Relaxed structures: MnFe4Ni5

In MnFe4Ni5, every Ni atom was replaced by Co, Pd or Pt. Each began in the structure of MnFe4Ni5, and the atoms and the lattice relaxed within its symmetry.

MnFe4Pd5 (P2/m), held on the lattice of MnFe4Ni5, spin-polarized, relaxed in PBEsol:
{"group": "P2/m", "cell": {"a": 6.067, "b": 2.457, "c": 7.505, "beta": 106.58}, "sites": [["Fe", "2m", 0.2005, 0, 0.1003], ["Fe", "2m", 0.3999, 0, 0.6999], ["Mn", "1c", 0, 0, 0.5], ["Pd", "1e", 0.5, 0.5, 0], ["Pd", "2n", 0.1002, 0.5, 0.8], ["Pd", "2n", 0.2999, 0.5, 0.4002]]}
